Relaxed structures: Mg2ScVO6

One point defect at a time was put into Mg2ScVO6: Mg vacancy (site 1 of 2); Sc vacancy. The perfect cell has 40 atoms. Its lattice was held, and the atoms relaxed.

Mg2ScVO6 (R3), relaxed in r2SCAN (VASP):
{"group": "R3", "cell": {"a": 5.127, "c": 13.674}, "sites": [["Mg", "3a", 0, 0, 0.3575], ["Mg", "3a", 0, 0, 0.6472], ["O", "9b", 0.0071, 0.6305, 0.581], ["O", "9b", 0.0514, 0.3712, 0.4203], ["Sc", "3a", 0, 0, 0.1377], ["V", "3a", 0, 0, 0.8536]]}

A neutral Mg vacancy (site 1 of 2) in Mg2ScVO6 (R3), 40-atom cell, spin-polarized, relaxed in r2SCAN (VASP):
39
Lattice="5.1274 -2.9603 4.5581 0 5.9206 4.5581 -5.1274 -2.9603 4.5581" pbc="T T T"
V 0.018 -0.038 1.989
O -0.802 -1.252 3.337
O 1.461 -0.066 3.339
O -0.682 1.309 3.366
Mg -2.577 -1.492 4.206
Mg 2.573 -1.449 4.218
Mg -0.012 2.955 4.237
Mg -0.031 -0.001 4.813
O -1.556 -2.809 5.662
O 3.548 -2.78 5.713
O -4.202 -1.683 5.718
O -1.907 -0.007 5.716
O 3.215 0.049 5.696
O -1.617 2.793 5.702
O 0.648 4.451 5.72
O 0.91 -1.598 5.767
O 0.943 1.593 5.765
V 0.017 -2.961 6.494
V 2.557 1.514 6.492
V -2.475 1.491 6.565
Sc 2.603 -1.529 7.208
Sc -2.635 -1.447 7.185
Sc 0.005 2.936 7.254
O -0.795 -4.139 7.9
O 1.498 -2.996 7.929
O -1.165 1.445 7.854
O 3.999 1.389 7.911
O -3.31 2.8 7.927
O 1.864 2.816 7.948
O -0.774 -1.869 7.96
O -3.364 0.179 7.979
O 1.99 0.28 7.969
Mg -2.533 1.455 9.342
Mg 0.082 -2.916 9.447
Mg 2.545 1.536 9.426
O -1.718 -0.151 10.329
O 0.72 1.566 10.331
O 1.015 -1.402 10.389
Sc 0.041 -0.026 11.603

A neutral Mg vacancy (site 1 of 2) in Mg2ScVO6 (R3), 40-atom cell, spin-polarized, relaxed in PBEsol (VASP):
39
Lattice="5.1225 -2.9575 4.5539 0 5.915 4.5539 -5.1225 -2.9575 4.5539" pbc="T T T"
V 0.016 -0.03 1.981
O -0.802 -1.254 3.332
O 1.457 -0.06 3.332
O -0.685 1.31 3.358
Mg -2.583 -1.491 4.191
Mg 2.563 -1.449 4.214
Mg -0.003 2.953 4.229
Mg -0.038 0.002 4.804
O -1.551 -2.802 5.65
O 3.544 -2.768 5.715
O -4.191 -1.685 5.711
O -1.912 -0.008 5.711
O 3.205 0.048 5.691
O -1.614 2.785 5.701
O 0.641 4.445 5.719
O 0.918 -1.592 5.751
O 0.934 1.6 5.753
V 0.019 -2.931 6.486
V 2.534 1.499 6.487
V -2.467 1.485 6.564
Sc -2.619 -1.459 7.177
Sc 2.602 -1.508 7.21
Sc 0 2.943 7.245
O -1.16 1.454 7.849
O -0.788 -4.166 7.909
O 1.497 -2.976 7.917
O -0.788 -1.92 7.934
O 2.025 0.294 7.949
O 4.017 1.407 7.917
O -3.318 2.786 7.923
O 1.85 2.811 7.937
O -3.344 0.169 7.968
Mg -2.528 1.449 9.348
Mg 0.076 -2.911 9.443
Mg 2.537 1.532 9.426
O -1.714 -0.16 10.332
O 0.713 1.564 10.339
O 1.014 -1.395 10.384
Sc 0.038 -0.021 11.579

A neutral Sc vacancy in Mg2ScVO6 (R3), 40-atom cell, spin-polarized, relaxed in r2SCAN (VASP):
{"group": "R3", "cell": {"a": 10.255, "c": 13.674}, "sites": [["Mg", "3a", 0, 0, 0.3518], ["Mg", "3a", 0, 0, 0.6611], ["Mg", "9b", 0.1652, 0.3374, 0.9768], ["Mg", "9b", 0.1656, 0.3335, 0.6908], ["O", "9b", 0.0065, 0.6932, 0.4189], ["O", "9b", 0.0206, 0.1647, 0.0828], ["O", "9b", 0.025, 0.3396, 0.577], ["O", "9b", 0.0264, 0.8405, 0.5845], ["O", "9b", 0.1362, 0.6903, 0.5807], ["O", "9b", 0.1471, 0.1394, 0.2434], ["O", "9b", 0.1504, 0.4827, 0.0851], ["O", "9b", 0.1771, 0.0218, 0.7495], ["Sc", "9b", 0.1631, 0.8281, 0.1947], ["V", "3a", 0, 0, 0.1432], ["V", "9b", 0.1603, 0.3365, 0.4764]]}

A neutral Sc vacancy in Mg2ScVO6 (R3), 40-atom cell, spin-polarized, relaxed in PBEsol (VASP):
{"group": "R3", "cell": {"a": 10.245, "c": 13.662}, "sites": [["Mg", "3a", 0, 0, 0.3533], ["Mg", "3a", 0, 0, 0.664], ["Mg", "9b", 0.165, 0.3344, 0.6914], ["Mg", "9b", 0.1664, 0.337, 0.976], ["O", "9b", 0.0064, 0.6944, 0.4178], ["O", "9b", 0.0223, 0.1653, 0.0827], ["O", "9b", 0.0233, 0.3385, 0.5774], ["O", "9b", 0.0252, 0.8424, 0.5838], ["O", "9b", 0.1323, 0.6935, 0.5799], ["O", "9b", 0.1461, 0.1397, 0.2428], ["O", "9b", 0.1505, 0.4824, 0.0861], ["O", "9b", 0.1765, 0.0213, 0.7504], ["Sc", "9b", 0.1638, 0.829, 0.1942], ["V", "3a", 0, 0, 0.1432], ["V", "9b", 0.162, 0.3372, 0.4766]]}
